Relaxed structures: SiC

The crystal structure of SiC was changed from Cm to zinc blende, NiAs type or WC type. The composition was held, and the atoms and the lattice relaxed within each structure's symmetry.

SiC (Cm), relaxed in RPBE+D3 (GPAW):
{"group": "Cm", "cell": {"a": 10.954, "b": 2.807, "c": 4.536, "beta": 114.15}, "sites": [["C", "2a", 0.3619, 0.5, 0.1528], ["C", "2a", 0.4754, 0.5, 0.4936], ["C", "2a", 0.4864, 0, 0.6969], ["Si", "2a", 0.1485, 0, 0.4628], ["Si", "2a", 0.1687, 0.5, 0.0584], ["Si", "2a", 0.3592, 0, 0.8854]]}

SiC (F-43m), relaxed in RPBE+D3 (GPAW):
{"group": "F-43m", "cell": {"a": 4.381}, "sites": [["C", "4d", 0.25, 0.25, 0.75], ["Si", "4a", 0, 0, 0]]}

SiC (P63/mmc), relaxed in RPBE+D3 (GPAW):
{"group": "P6_3/mmc", "cell": {"a": 2.87, "c": 4.752}, "sites": [["C", "2c", "1/3", "2/3", 0.25], ["Si", "2a", 0, 0, 0]]}

SiC (P-6m2), unstable to distortion according to a learned potential, relaxed in RPBE+D3 (GPAW):
{"group": "P-6m2", "cell": {"a": 2.859, "c": 2.568}, "sites": [["C", "1d", "1/3", "2/3", 0.5], ["Si", "1a", 0, 0, 0]]}
